Computed properties of AgGaOTe (R3m)

This crystal was built from AgGaOS (R3m; itself made from MgO by substitution) by replacing S by Te.

Method
LDA: plane-wave DFT (our DFT code), gave the structure

Computing times, on virtual CPUs of a shared Intel Xeon (Granite Rapids) server
Method | k-points | One run
LDA (our DFT code) | 13×13×13 | 2.2 min on 1 CPU
revTPSS (VASP) | 13×13×13 | not given
One run is the wall time to compute the 4-atom cell from scratch, at fixed geometry with those k-points, plus any analysis of its bands, orbitals and charges, which differs between methods.

The cell's proportions changed by 48% as it relaxed. A machine-learned potential finds that this structure, once disturbed, distorts and gains at least 96 meV per atom. The density of states is a broadened average over interpolated bands, and can be 20% or more from the value at the Fermi level itself. The Fermi velocity is from interpolated bands, which at times puts it 10 to 20% too low.

Structure
The crystal is trigonal (R3m). Its primitive cell in extended XYZ format, in Å:
4
Lattice="-3.0959 0 0 1.548 -2.6811 0 1.548 0.8937 8.5846" pbc="T T T"
O 0 0 7.233
Te 0 -1.787 1.825
Ga 0 -1.787 7.899
Ag 1.548 -0.894 4.505

Properties
Property | LDA
Formation energy (eV/atom) | −0.437
Volume per atom (Å³) | 17.81
Density of states at E_F (states/eV per atom) | 0.30
Mean Fermi velocity (10⁵ m/s) | 6.5

It has no band gap in LDA. With 17×17×17 k-points in place of 13×13×13, LDA gives a mean Fermi velocity of 7.3 × 10⁵ m/s. The machine-learned potential MACE-MPA-0 has no result, as it relaxes the crystal to another structure.